Monoclinic Hf2ReS5Te from first principles

This crystal was modelled from Hf2TaS5Te (Cm; itself made from HfS2 by substitution) by replacing Ta by Re.

Structure relaxed by r2SCAN+D3(BJ) in the program VASP. Also run on that structure: RPA@r2SCAN (VASP).

Computing times, on virtual CPUs of a shared Intel Xeon server
Method | k-points | One run
r2SCAN+D3(BJ) (VASP) | 9×5×9 | not given
r2SCAN+D3(BJ) (GPAW) | 9×5×9 | 16 min on 8 CPUs
TM (VASP) | 9×5×9 | not given
RPA@r2SCAN (VASP) | n/a | not given
One run is the wall time to compute the 9-atom cell from scratch, at fixed geometry with those k-points, plus any analysis of its bands, orbitals and charges, which differs between methods. The RPA's time for a cell covers about twenty starts of its program, on the primitive cell and several k-meshes, which count as one run.

A machine-learned potential finds that this structure, once disturbed, distorts and gains at least 28 meV per atom. The formation energy's elemental references include the S8 molecule. The RPA's numerical error is about 5 meV per atom in a crystal with a clear gap and 15 in one without, or at times three times that, so it doesn't resolve smaller differences. The density of states is a broadened average over interpolated bands, and can be 20% or more from the value at the Fermi level itself. A review of the runs doubts the density of states, as the average over energy may be far from the value at the Fermi level itself, and can even change the other way.

The crystal is monoclinic, Cm (No. 8), with a = 18.624 Å, b = 3.476 Å, c = 5.939 Å, β = 92.8°. Its sites are S 2a (0.9035, 0, 0.220), 2a (0.7710, 0, 0.770), 2a (0.2197, 0, 0.264), 2a (0.1109, 0, 0.737), 2a (0.5518, 0, 0.260); Te 2a (0.4450, 0, 0.714); Hf 2a (0.3232, 0, 0.029), 2a (0.6560, 0, 0.005); Re 2a (0.0188, 0, 0.003).

Property | r2SCAN+D3(BJ) | RPA@r2SCAN
Formation energy (eV/atom) | −1.211 | −1.154
Volume per atom (Å³) | 21.33 | n/a
Density of states at E_F (states/eV per atom) | 0.36 | n/a

It has no band gap in r2SCAN+D3(BJ), and the states at the Fermi level are mainly Re d and S p.